Relaxed structures from a DFT study of Be on W's site in WS2 (P63/mmc)

They can include metastable forms and reference structures, such as a clean host or a free molecule. Learned potentials proposed many of the starting structures, and made any amorphous part.

A periodic cell (BeS36W17), relaxed in HSE06:
54
Lattice="9.5115 0 0 4.7557 8.2372 0 0 0 12.4942" pbc="T T T"
S 7.763 0.816 1.351
S 4.695 0.907 1.609
S 6.326 3.69 1.605
S 4.773 6.367 1.598
S 7.942 6.419 1.572
S 11.056 6.36 1.61
S 1.575 0.858 1.677
S 3.075 3.608 1.721
S 9.458 3.686 1.682
Be 9.28 1.692 2.358
W 6.337 1.836 3.062
W 12.69 7.307 3.057
W 4.728 4.556 3.173
W 7.872 4.679 3.192
W 6.393 7.22 3.185
W 9.506 7.323 3.164
W 3.181 1.747 3.253
W 11.03 4.627 3.254
S 8.267 1.108 4.262
S 1.692 0.831 4.746
S 4.869 0.915 4.694
S 3.139 3.643 4.749
S 6.362 3.622 4.687
S 4.731 6.435 4.686
S 11.153 6.509 4.691
S 9.491 3.817 4.759
S 7.958 6.434 4.79
S 3.174 1.831 7.827
S 6.349 1.831 7.829
S 9.515 1.833 7.832
S 4.758 4.578 7.826
S 7.933 4.579 7.829
S 11.099 4.58 7.826
S 6.346 7.328 7.83
S 9.518 7.327 7.83
S 12.687 7.33 7.829
W 1.594 0.923 9.377
W 4.764 0.925 9.375
W 7.936 0.924 9.382
W 3.177 3.667 9.373
W 6.35 3.669 9.373
W 9.521 3.669 9.377
W 4.765 6.413 9.372
W 7.935 6.415 9.375
W 11.107 6.413 9.375
S 3.175 1.835 10.924
S 6.342 1.839 10.921
S 9.518 1.835 10.927
S 4.758 4.578 10.919
S 7.93 4.58 10.921
S 11.103 4.579 10.923
S 6.345 7.324 10.922
S 9.518 7.326 10.922
S 12.689 7.319 10.92

A periodic cell (BeS36W17, charge -1, net moment 1 μB), relaxed in HSE06:
54
Lattice="9.5115 0 0 4.7557 8.2372 0 0 0 12.4942" pbc="T T T"
S 1.736 0.816 1.371
S 4.798 0.91 1.6
S 3.201 3.702 1.597
S 4.742 6.378 1.611
S 7.975 6.363 1.591
S 11.088 6.407 1.601
S 7.94 0.88 1.69
S 6.433 3.615 1.704
S 9.543 3.655 1.682
Be 9.748 1.694 2.406
W 3.167 1.862 3.07
W 6.358 7.301 3.063
W 6.296 1.759 3.24
W 4.776 4.555 3.175
W 7.981 4.631 3.237
W 11.131 4.612 3.187
W 9.501 7.328 3.156
W 12.629 7.261 3.193
S 1.248 1.093 4.277
S 4.639 0.914 4.701
S 3.174 3.633 4.7
S 6.379 3.647 4.742
S 9.517 3.781 4.735
S 4.789 6.432 4.68
S 11.067 6.413 4.747
S 7.883 6.503 4.706
S 7.814 0.85 4.754
S 3.158 1.83 7.826
S 6.334 1.829 7.824
S 9.505 1.831 7.827
S 4.749 4.578 7.825
S 7.921 4.578 7.825
S 11.087 4.577 7.824
S 6.332 7.329 7.827
S 9.502 7.325 7.825
S 12.673 7.325 7.824
W 1.585 0.923 9.381
W 4.756 0.923 9.374
W 7.926 0.922 9.375
W 3.17 3.669 9.372
W 6.343 3.666 9.373
W 9.512 3.668 9.375
W 4.755 6.414 9.373
W 7.926 6.413 9.374
W 11.097 6.413 9.373
S 3.166 1.836 10.923
S 6.333 1.831 10.924
S 9.501 1.833 10.927
S 4.75 4.577 10.922
S 7.918 4.576 10.923
S 11.089 4.579 10.923
S 6.331 7.318 10.922
S 9.504 7.324 10.923
S 12.673 7.323 10.924

A periodic cell (BeS36W17), relaxed in DD-RSH-CAM:
54
Lattice="9.5115 0 0 4.7557 8.2372 0 0 0 12.4942" pbc="T T T"
S 7.768 0.82 1.349
S 4.699 0.908 1.604
S 6.321 3.693 1.597
S 4.773 6.365 1.592
S 7.938 6.416 1.583
S 11.058 6.364 1.604
S 1.573 0.864 1.669
S 3.076 3.609 1.711
S 9.463 3.68 1.673
Be 9.281 1.693 2.362
W 6.339 1.84 3.063
W 12.692 7.309 3.06
W 4.725 4.554 3.172
W 7.88 4.656 3.191
W 6.382 7.239 3.185
W 9.512 7.325 3.164
W 3.181 1.751 3.25
W 11.033 4.626 3.251
S 8.27 1.11 4.274
S 4.871 0.915 4.696
S 6.354 3.625 4.693
S 4.731 6.43 4.691
S 11.154 6.51 4.696
S 1.69 0.837 4.75
S 3.139 3.644 4.754
S 9.496 3.808 4.76
S 7.954 6.43 4.778
S 3.174 1.83 7.825
S 6.349 1.831 7.826
S 9.514 1.833 7.828
S 4.758 4.578 7.824
S 7.932 4.579 7.826
S 11.098 4.58 7.824
S 6.345 7.327 7.827
S 9.518 7.327 7.828
S 12.686 7.33 7.826
W 1.594 0.923 9.378
W 4.765 0.924 9.376
W 7.937 0.924 9.381
W 3.178 3.667 9.373
W 6.349 3.669 9.373
W 9.52 3.669 9.377
W 4.765 6.413 9.373
W 7.935 6.414 9.376
W 11.107 6.413 9.375
S 3.174 1.835 10.928
S 6.342 1.838 10.925
S 9.518 1.835 10.93
S 4.757 4.577 10.924
S 7.929 4.58 10.926
S 11.102 4.579 10.927
S 6.344 7.324 10.927
S 9.517 7.325 10.926
S 12.688 7.319 10.924

A periodic cell (BeS36W17, charge -1, net moment 1 μB), relaxed in DD-RSH-CAM:
54
Lattice="9.5115 0 0 4.7557 8.2372 0 0 0 12.4942" pbc="T T T"
S 1.738 0.815 1.367
S 4.801 0.911 1.6
S 3.199 3.702 1.597
S 4.742 6.379 1.61
S 7.976 6.361 1.591
S 11.089 6.408 1.6
S 7.942 0.881 1.687
S 6.43 3.617 1.7
S 9.543 3.654 1.68
Be 9.75 1.693 2.404
W 3.167 1.86 3.07
W 6.359 7.301 3.062
W 6.299 1.765 3.24
W 4.776 4.556 3.175
W 7.977 4.626 3.237
W 11.128 4.613 3.188
W 9.503 7.328 3.156
W 12.63 7.263 3.194
S 1.247 1.095 4.276
S 4.643 0.915 4.701
S 3.173 3.633 4.7
S 6.377 3.649 4.746
S 9.519 3.78 4.739
S 4.79 6.434 4.682
S 11.067 6.414 4.749
S 7.884 6.5 4.707
S 7.817 0.85 4.758
S 3.157 1.83 7.825
S 6.333 1.829 7.823
S 9.504 1.831 7.826
S 4.748 4.577 7.824
S 7.921 4.578 7.823
S 11.086 4.576 7.823
S 6.332 7.328 7.826
S 9.502 7.325 7.824
S 12.673 7.325 7.823
W 1.584 0.923 9.381
W 4.756 0.923 9.374
W 7.926 0.922 9.375
W 3.17 3.669 9.372
W 6.342 3.666 9.373
W 9.512 3.668 9.375
W 4.755 6.414 9.373
W 7.925 6.413 9.374
W 11.097 6.413 9.373
S 3.166 1.836 10.924
S 6.333 1.831 10.926
S 9.501 1.833 10.929
S 4.749 4.576 10.923
S 7.917 4.576 10.925
S 11.088 4.578 10.925
S 6.331 7.318 10.923
S 9.503 7.323 10.924
S 12.672 7.323 10.925
